Crystal record: HfZr2Ni3 (Amm2)

The starting structure is that of ZrNi (Cmcm), with 1/3 of the Zr replaced by Hf in one ordered arrangement.

GPAW relaxed the cell in PBE, with GPAW's PBE PAW data sets, plane waves to 600 eV, Gaussian smearing of 0.1 eV. A copy was also relaxed with the machine-learned potential PET-OMat-S.

Computing times, on virtual CPUs of a shared server
Method | k-points | One run
PBE (GPAW) | 3×10×10 | 9.9 min on 8 CPUs
PET-OMat-S | n/a | under 1 s on 1 CPU
One run is the wall time to compute the 12-atom cell from scratch, at fixed geometry with those k-points, plus any analysis of its bands, orbitals and charges, which differs between methods.

The density of states is a broadened average over interpolated bands, and can be 20% or more from the value at the Fermi level itself. The properties listed below are for a state with no moment on Ni. The k-mesh alone can make changes of about 3% in the density of states, so its trend here is hardly resolved.

data_HfZr2Ni3
_symmetry_space_group_name_H-M 'Amm2'
_symmetry_Int_Tables_number 38
_cell_length_a 12.212
_cell_length_b 3.281
_cell_length_c 9.947
_cell_angle_alpha 90
_cell_angle_beta 90
_cell_angle_gamma 90
loop_
_atom_site_label
_atom_site_fract_x
_atom_site_fract_y
_atom_site_fract_z
Ni1 0.1662 0 0.0834
Ni2 0.3327 0 0.9165
Ni3 0.5 0 0.0832
Ni4 0 0 0.9161
Zr1 0.3322 0 0.6393
Zr2 0.5 0 0.3612
Zr3 0 0 0.6397
Hf1 0.1664 0 0.3607

Formation energy (eV/atom): PBE gives −0.496, PET-OMat-S gives −0.491
Volume per atom (Å³): PBE gives 16.60, PET-OMat-S gives 16.51
Bulk modulus (GPa): PET-OMat-S gives 141
Density of states within 0.4 eV of E_F (states/eV per atom): PBE gives 0.79

It has no band gap in PBE, and the states at the Fermi level are mainly Ni d and Zr d.

At 0 K, PET-OMat-S finds no imaginary vibration in a supercell of 48 atoms.